Hexagonal Fe6GaGe2 from first principles

Fe6GaGe2 was built from Fe6BGe2 (P-62m) by replacing B by Ga.

We optimised the atoms and lattice with plane-wave PBEsol in our DFT code, keeping the symmetry. For comparison we relaxed it with the hybrid HSE06 (our DFT code), the machine-learned potential MACE-MPA-0 and r2SCAN (our DFT code).

Computing times, on virtual CPUs of a shared AMD EPYC server
Method | k-points | One run
PBEsol (our DFT code) | 6×6×10 | 80 s on 1 CPU
r2SCAN (our DFT code) | 6×6×10 | 84 s on 1 CPU
rMGGAC (VASP) | 6×6×10 | not given
HSE06 (our DFT code) | 6×6×10 | 3.1 min on 16 CPUs
MACE-MPA-0 | n/a | under 1 s on 1 CPU
PBEsol+DMFT (w2dynamics) | 18×8×8 | not given
One run is the wall time to compute the 9-atom cell from scratch, at fixed geometry with those k-points, plus any analysis of its bands, orbitals and charges, which differs between methods. DMFT's k-points and times are for primitive cells, which can have fewer atoms, and one run covers its bands and all the iterations of its loop.

HSE06 tends to make a metal's bands too wide and its moments too large, so a GGA is often nearer to measurement. The density of states is a broadened average over interpolated bands, and can be 20% or more from the value at the Fermi level itself. Bulk Fe6GaGe2 was computed with parallel spins. At its relaxed geometry under PBEsol, one antiparallel start ends about 70 meV per magnetic atom higher, and no other order was tried.

The crystal is hexagonal, P-62m (No. 189), with a = 6.774 Å, c = 2.685 Å. Its sites are Ga 1b (0, 0, 1/2); Fe 3f (0, 0.7014, 0), 3g (0, 0.3700, 1/2); Ge 2c (1/3, 2/3, 0).

At 0 K, PBEsol finds no imaginary vibration at the zone centre, though r2SCAN finds it unstable, with imaginary vibration at the zone centre (down to 90i cm⁻¹).

Formation energy (eV/atom): PBEsol gives −0.084, MACE-MPA-0 gives −0.054
Spin moment per atom (μB): PBEsol gives 1.35, HSE06 gives 1.90, r2SCAN gives 1.71
Volume per atom (Å³): PBEsol gives 11.86, MACE-MPA-0 gives 12.59
Bulk modulus (GPa): PBEsol gives 170, MACE-MPA-0 gives 153
Density of states at E_F (states/eV per atom): PBEsol gives 0.87, HSE06 gives 0.22, r2SCAN gives 0.48
Shear modulus (GPa): PBEsol gives 41, MACE-MPA-0 gives 37
Debye temperature from elasticity (K): PBEsol gives 322, MACE-MPA-0 gives 309
Highest phonon at Γ (cm⁻¹): PBEsol gives 306, MACE-MPA-0 gives 264

It has no band gap in PBEsol, and the states at the Fermi level are mainly Fe d. It has none in HSE06 either. Dynamical mean-field theory (PBEsol+DMFT in w2dynamics; U = 6.6 eV and J = 0.82 eV on Fe d) describes the paramagnet at 600 K. Such results depend on U and J. The paramagnet is a metal whose quasiparticles are damped, so its mass enhancement is rough. It has a mass enhancement of 2.9 and unscreened d moments of up to 1.4 μB.